Orthorhombic Mg4CuS5 from first principles

This crystal was derived from Mg4CuO5 (Immm) by replacing O by S.

How was it computed?
We optimised the atoms and lattice with plane-wave r2SCAN in VASP, keeping the symmetry. For comparison we relaxed it with PBEsol (VASP) and the machine-learned potential MACE-MPA-0.

Computing times, on virtual CPUs of a shared Intel Xeon server
Method | k-points | One run
r2SCAN (VASP) | 8×8×8 | not given
PBEsol (VASP) | 8×8×8 | not given
MGGAC (VASP) | 8×8×8 | not given
MACE-MPA-0 | n/a | under 1 s on 1 CPU
PBEsol+DMFT (w2dynamics) | 10×10×10 | 15 min on 8 CPUs
One run is the wall time to compute the 10-atom cell from scratch, at fixed geometry with those k-points, plus any analysis of its bands, orbitals and charges, which differs between methods. DMFT's k-points and times are for primitive cells, which can have fewer atoms, and one run covers its bands and all the iterations of its loop.

A machine-learned potential finds that this structure, once disturbed, distorts and gains at least 8 meV per atom. The formation energy's elemental references include the S8 molecule. The density of states is a broadened average over interpolated bands, and can be 20% or more from the value at the Fermi level itself.

Where are the atoms?
The crystal is orthorhombic (Immm). Its primitive cell in fractional coordinates:
a, b, c = 3.64, 5.106, 9.657 Å; α, β, γ = 105.33°, 100.86°, 90°
S 0 0.5 0
S 0.4052 0.9052 0.8103
S 0.5948 0.0948 0.1897
S 0.2 0.7 0.3999
S 0.8 0.3 0.6001
Mg 0.8013 0.8013 0.6026
Mg 0.1987 0.1987 0.3974
Mg 0.5985 0.5985 0.197
Mg 0.4015 0.4015 0.803
Cu 0 0 0

What does the calculation predict?
Property | Method and value
Formation energy (eV/atom) | r2SCAN gives −1.324, PBEsol gives −1.163, MACE-MPA-0 gives −1.105
Volume per atom (Å³) | r2SCAN gives 16.98, PBEsol gives 16.71, MACE-MPA-0 gives 17.44
Density of states at E_F (states/eV per atom) | r2SCAN gives 0.37, PBEsol gives 0.37

It has no band gap in r2SCAN, and the states at the Fermi level are mainly Cu d and S p. Dynamical mean-field theory (PBEsol+DMFT in w2dynamics; U = 9.4 eV and J = 0.98 eV on Cu d; a static U of 3 eV on S p) describes the paramagnet at 600 K. Such results depend on U and J, and some true Mott insulators stay metals. The paramagnet is a Fermi liquid. It has a mass enhancement of 1.0 and no large unscreened d moment.

What is known of its stability?
At 0 K, MACE-MPA-0 finds it unstable against strain.